Relaxed structures: Zr2CSn

One point defect at a time was put into Zr2CSn: C vacancy; C interstitial. The perfect cell has 32 atoms. Its lattice was held, and the atoms relaxed.

A neutral C interstitial in Zr2CSn (P63/mmc), 32-atom cell, relaxed in r2SCAN:
{"group": "C2/m", "cell": {"a": 11.7, "b": 6.755, "c": 14.636, "beta": 90.0}, "sites": [["C", "2a", 0, 0, 0], ["C", "2b", 0, 0.5, 0], ["C", "2d", 0, 0.5, 0.5], ["C", "4e", 0.25, 0.25, 0], ["C", "4f", 0.25, 0.25, 0.5], ["C", "4i", 0.0396, 0, 0.5331], ["Sn", "4i", 0.1498, 0.5, 0.2458], ["Sn", "4i", 0.1656, 0, 0.2493], ["Sn", "8j", 0.0873, 0.252, 0.7523], ["Zr", "4i", 0.1671, 0.5, 0.5867], ["Zr", "4i", 0.1674, 0.5, 0.9153], ["Zr", "4i", 0.1675, 0, 0.9138], ["Zr", "4i", 0.1919, 0, 0.597], ["Zr", "8j", 0.0808, 0.2447, 0.4154], ["Zr", "8j", 0.0826, 0.2485, 0.0842]]}

A neutral C interstitial in Zr2CSn (P63/mmc), 32-atom cell, relaxed in PBEsol:
{"group": "C2/m", "cell": {"a": 11.563, "b": 6.676, "c": 14.58, "beta": 90.0}, "sites": [["C", "2a", 0, 0, 0], ["C", "2b", 0, 0.5, 0], ["C", "2c", 0, 0, 0.5], ["C", "4e", 0.25, 0.25, 0], ["C", "4f", 0.25, 0.25, 0.5], ["C", "4i", 0.0407, 0.5, 0.4673], ["Sn", "4i", 0.1494, 0, 0.7544], ["Sn", "4i", 0.1657, 0.5, 0.7506], ["Sn", "8j", 0.0875, 0.2493, 0.2478], ["Zr", "4i", 0.1671, 0, 0.4134], ["Zr", "4i", 0.1673, 0, 0.0848], ["Zr", "4i", 0.1677, 0.5, 0.0859], ["Zr", "4i", 0.1934, 0.5, 0.4027], ["Zr", "8j", 0.0804, 0.2555, 0.5845], ["Zr", "8j", 0.0826, 0.2515, 0.9158]]}
